Relaxed structures: HfSSe

One point defect at a time was put into strained HfSSe: S vacancy; S-on-Se antisite. The perfect cell has 27 atoms. Its lattice was held, and the atoms relaxed.

HfSSe (P3m1), under +1% of biaxial strain in the (0001) plane, relaxed in PBE+D3(BJ) (VASP):
{"group": "P3m1", "cell": {"a": 3.692, "c": 5.901}, "sites": [["Hf", "1b", "1/3", "2/3", 0.0132], ["S", "1a", 0, 0, 0.2477], ["Se", "1c", "2/3", "1/3", 0.7391]]}

A neutral S vacancy in HfSSe (P3m1), under +1% of biaxial strain in the (0001) plane, 27-atom cell, relaxed in PBE+D3(BJ) (VASP):
{"group": "R3m", "cell": {"a": 11.077, "c": 17.703}, "sites": [["Hf", "9b", 0.2077, 0.4154, 0.0061], ["Hf", "9b", 0.2209, 0.1105, 0.6614], ["Hf", "9b", 0.222, 0.4439, 0.6573], ["S", "3a", 0, 0, 0.5822], ["S", "3a", 0, 0, 0.9132], ["S", "18c", 0.0063, 0.3365, 0.9166], ["Se", "9b", 0.104, 0.208, 0.0917], ["Se", "9b", 0.1083, 0.2166, 0.4163], ["Se", "9b", 0.1101, 0.555, 0.4187]]}

A neutral S-on-Se antisite in HfSSe (P3m1), under +1% of biaxial strain in the (0001) plane, 27-atom cell, relaxed in PBE+D3(BJ) (VASP):
{"group": "R3m", "cell": {"a": 11.077, "c": 17.703}, "sites": [["Hf", "9b", 0.11, 0.22, 0.1076], ["Hf", "9b", 0.1109, 0.5554, 0.4407], ["Hf", "9b", 0.111, 0.2219, 0.44], ["S", "3a", 0, 0, 0.1881], ["S", "9b", 0.2217, 0.4434, 0.6952], ["S", "9b", 0.2219, 0.4438, 0.0288], ["S", "9b", 0.2221, 0.111, 0.6959], ["Se", "3a", 0, 0, 0.5317], ["Se", "3a", 0, 0, 0.8653], ["Se", "18c", 0.0004, 0.3342, 0.8651]]}
